Sn8Bi2AsP3 (Pm)

Sn8Bi2AsP3 was derived from Sn4BiP2 (R-3m) by replacing 25% of the P by As in an ordered pattern.

Structure relaxed by PBEsol in a DFT program. Also run on that structure: the hybrid HSE06. Relaxed separately: the machine-learned potential MACE-MPA-0 and r2SCAN.

Computing times, on virtual CPUs of a shared AMD EPYC server
Method | k-points | One run
PBEsol | 8×5×3 | 2.6 min on 1 CPU
r2SCAN | 8×5×3 | 83 s on 2 CPUs
HSE06 | 8×5×3 | 2.6 min on 8 CPUs
MACE-MPA-0 | n/a | under 1 s on 1 CPU
One run is the wall time to compute the 14-atom cell from scratch, at fixed geometry with those k-points, plus any analysis of its bands, orbitals and charges, which differs between methods.

The formation energy's elemental references include orthorhombic P. HSE06 tends to make a metal's bands too wide and its moments too large, so a GGA is often nearer to measurement. The density of states is a broadened average over interpolated bands, and can be 20% or more from the value at the Fermi level itself.

The crystal is monoclinic (Pm). Its primitive cell in POSCAR format:
Sn8Bi2AsP3
1.0
4.0747 0 0
0 6.992 -0.0122
0 -2.352 12.4832
As P Sn Bi
1 3 8 2
Direct
0.5 0.9334 0.2999
0 0.4342 0.2998
0 0.5692 0.7034
0.5 0.0647 0.701
0 0.1481 0.4165
0.5 0.6296 0.4136
0.5 0.3648 0.5912
0 0.8607 0.588
0 0.2732 0.8304
0.5 0.7799 0.8328
0.5 0.228 0.1646
0 0.7146 0.1611
0 0.0018 0.0004
0.5 0.4977 0.9974

Property | Method and value
Formation energy (eV/atom) | PBEsol gives −0.015, MACE-MPA-0 gives 0.022, r2SCAN gives 0.077
Volume per atom (Å³) | PBEsol gives 25.40, MACE-MPA-0 gives 26.46, r2SCAN gives 26.23
Bulk modulus (GPa) | MACE-MPA-0 gives 43
Density of states within 0.4 eV of E_F (states/eV per atom) | PBEsol gives 0.41, HSE06 gives 0.34, r2SCAN gives 0.35

It has no band gap in PBEsol, and the states at the Fermi level are mainly Sn p and Bi p. It has none in HSE06 either.

At 0 K, MACE-MPA-0 finds a vibration that is very soft or unstable.